Relaxed structures: ZnHfN2

In ZnHfN2, every Zn atom was replaced by Ca, Cu or Cd. Each began in the structure of ZnHfN2, and the atoms and the lattice relaxed within its symmetry.

ZnHfN2 (I41/amd), unstable to distortion according to a learned potential, relaxed in r2SCAN (VASP):
{"group": "I4_1/amd", "origin": 2, "cell": {"a": 4.342, "c": 9.574}, "sites": [["Hf", "4a", 0, 0.25, 0.875], ["N", "8e", 0, 0.25, 0.105], ["Zn", "4b", 0, 0.25, 0.375]]}

ZnHfN2 (I41/amd), unstable to distortion according to a learned potential, relaxed in LDA (GPAW):
{"group": "I4_1/amd", "origin": 2, "cell": {"a": 4.311, "c": 9.323}, "sites": [["Hf", "4b", 0, 0.25, 0.375], ["N", "8e", 0, 0.25, 0.1414], ["Zn", "4a", 0, 0.25, 0.875]]}

CaHfN2 (I41/amd), unstable to distortion according to a learned potential, relaxed in r2SCAN (VASP):
{"group": "I4_1/amd", "origin": 2, "cell": {"a": 4.654, "c": 9.499}, "sites": [["Ca", "4a", 0, 0.25, 0.875], ["Hf", "4b", 0, 0.25, 0.375], ["N", "8e", 0, 0.25, 0.1462]]}

CuHfN2 (I41/amd), relaxed in r2SCAN (VASP):
{"group": "I4_1/amd", "origin": 2, "cell": {"a": 4.207, "c": 10.245}, "sites": [["Cu", "4a", 0, 0.25, 0.875], ["Hf", "4b", 0, 0.25, 0.375], ["N", "8e", 0, 0.25, 0.1543]]}

CuHfN2 (I41/amd), relaxed in PBEsol (VASP):
{"group": "I4_1/amd", "origin": 2, "cell": {"a": 4.193, "c": 10.164}, "sites": [["Cu", "4a", 0, 0.25, 0.875], ["Hf", "4b", 0, 0.25, 0.375], ["N", "8e", 0, 0.25, 0.1542]]}

CdHfN2 (I41/amd), relaxed in PBEsol (VASP):
{"group": "I4_1/amd", "origin": 2, "cell": {"a": 4.495, "c": 9.905}, "sites": [["Cd", "4a", 0, 0.25, 0.875], ["Hf", "4b", 0, 0.25, 0.375], ["N", "8e", 0, 0.25, 0.1548]]}

CdHfN2 (I41/amd), relaxed in LDA (GPAW):
{"group": "I4_1/amd", "origin": 2, "cell": {"a": 4.449, "c": 9.84}, "sites": [["Cd", "4a", 0, 0.25, 0.875], ["Hf", "4b", 0, 0.25, 0.375], ["N", "8e", 0, 0.25, 0.1542]]}

CdHfN2 (I41/amd), held on the lattice of ZnHfN2, relaxed in r2SCAN (VASP):
{"group": "I4_1/amd", "origin": 2, "cell": {"a": 4.342, "c": 9.575}, "sites": [["Cd", "4b", 0, 0.25, 0.375], ["Hf", "4a", 0, 0.25, 0.875], ["N", "8e", 0, 0.25, 0.098]]}

CdHfN2 (I41/amd), held on the lattice of ZnHfN2, relaxed in PBEsol (VASP):
{"group": "I4_1/amd", "origin": 2, "cell": {"a": 4.336, "c": 9.464}, "sites": [["Cd", "4a", 0, 0.25, 0.875], ["Hf", "4b", 0, 0.25, 0.375], ["N", "8e", 0, 0.25, 0.1504]]}
